Relaxed structures: Mn2GeBr6

Sheets with different numbers of layers were taken from layered Mn2GeBr6, stacked as in the bulk. Each sheet stands free in vacuum, and its atoms and in-plane lattice relaxed.

Mn2GeBr6 (C2/m), spin-polarized, relaxed in vdW-DF-C09 (SIESTA):
{"group": "C2/m", "cell": {"a": 16.657, "b": 3.853, "c": 7.713, "beta": 102.07}, "sites": [["Br", "4i", 0.0041, 0.5, 0.2659], ["Br", "4i", 0.168, 0, 0.5803], ["Br", "4i", 0.172, 0, 0.0967], ["Ge", "2a", 0, 0, 0], ["Mn", "4i", 0.1679, 0.5, 0.3375]]}

A sheet of Mn2GeBr6 (C2/m), 1 layer, spin-polarized, relaxed in r2SCAN+rVV10 (our DFT code):
9
Lattice="10.3536 0.0015 0 -0.7275 3.8109 0 0 0 16.1992" pbc="T T F"
Br 0.862 2.139 6.518
Br 4.451 0.85 6.597
Br 7.321 3.372 6.571
Ge 0 0 8.1
Mn 6.631 1.266 8.103
Mn 2.995 2.547 8.096
Br 2.305 0.44 9.628
Br 5.175 2.963 9.602
Br 8.764 1.673 9.681

A sheet of Mn2GeBr6 (C2/m), 1 layer, spin-polarized, relaxed in rVV10 (our DFT code):
9
Lattice="10.4738 0.0017 0 -0.7359 3.8549 0 0 0 16.1992" pbc="T T F"
Br 0.891 2.168 6.489
Br 7.394 3.409 6.547
Br 4.503 0.86 6.581
Ge 0 0 8.1
Mn 6.706 1.28 8.102
Mn 3.032 2.577 8.097
Br 5.235 2.997 9.618
Br 2.344 0.447 9.652
Br 8.847 1.689 9.71

A sheet of Mn2GeBr6 (C2/m), 1 layer, spin-polarized, relaxed in vdW-DF-C09 (SIESTA):
9
Lattice="10.2612 0.003 0 -0.7204 3.7741 0 0 0 16.1992" pbc="T T F"
Br 0.878 2.123 6.486
Br 4.415 0.843 6.58
Br 7.24 3.338 6.552
Ge 0 0 8.1
Mn 6.568 1.254 8.108
Mn 2.973 2.523 8.091
Br 2.301 0.439 9.647
Br 5.126 2.934 9.619
Br 8.663 1.654 9.714

A sheet of Mn2GeBr6 (C2/m), 2 layers, spin-polarized, relaxed in r2SCAN+rVV10 (our DFT code):
18
Lattice="10.3535 0.0011 0 -0.7276 3.8117 0 0 0 22.4325" pbc="T T F"
Br 0.859 2.139 6.48
Br 7.303 3.369 6.543
Br 4.441 0.848 6.575
Mn 6.621 1.264 8.081
Mn 2.983 2.545 8.07
Ge 9.619 3.811 8.058
Br 2.287 0.437 9.596
Br 8.764 1.673 9.64
Br 5.163 2.961 9.581
Br 6.705 1.28 12.793
Br 2.829 2.515 12.837
Br 9.579 3.804 12.851
Mn 2.132 0.407 14.362
Mn 8.848 1.689 14.352
Ge 5.123 2.953 14.375
Br 0.674 2.104 15.858
Br 7.438 3.395 15.889
Br 4.257 0.813 15.953

A sheet of Mn2GeBr6 (C2/m), 2 layers, spin-polarized, relaxed in rVV10 (our DFT code):
18
Lattice="10.4783 0.0012 0 -0.7364 3.8574 0 0 0 22.4325" pbc="T T F"
Br 0.884 2.168 6.467
Br 7.368 3.405 6.541
Br 4.488 0.857 6.584
Mn 6.69 1.277 8.103
Mn 3.014 2.574 8.094
Ge 9.728 3.856 8.069
Br 2.316 0.442 9.637
Br 5.216 2.995 9.62
Br 8.848 1.689 9.68
Br 6.808 1.3 12.753
Br 2.861 2.545 12.795
Br 9.703 3.851 12.812
Mn 2.164 0.413 14.339
Mn 8.965 1.711 14.33
Ge 5.192 2.99 14.364
Br 0.689 2.131 15.848
Br 7.552 3.441 15.892
Br 4.293 0.82 15.966

A sheet of Mn2GeBr6 (C2/m), 2 layers, spin-polarized, relaxed in vdW-DF-C09 (SIESTA):
18
Lattice="10.2701 0.0023 0 -0.7213 3.7787 0 0 0 22.4325" pbc="T T F"
Br 0.882 2.126 6.476
Br 4.412 0.842 6.597
Br 7.227 3.338 6.559
Mn 6.566 1.253 8.123
Mn 2.965 2.524 8.102
Ge 9.544 3.78 8.081
Br 2.282 0.436 9.645
Br 5.119 2.935 9.635
Br 8.678 1.657 9.696
Br 6.667 1.273 12.736
Br 2.792 2.491 12.787
Br 9.505 3.773 12.797
Mn 2.11 0.403 14.33
Mn 8.779 1.676 14.31
Ge 5.079 2.928 14.352
Br 0.663 2.085 15.836
Br 7.397 3.37 15.873
Br 4.193 0.8 15.956
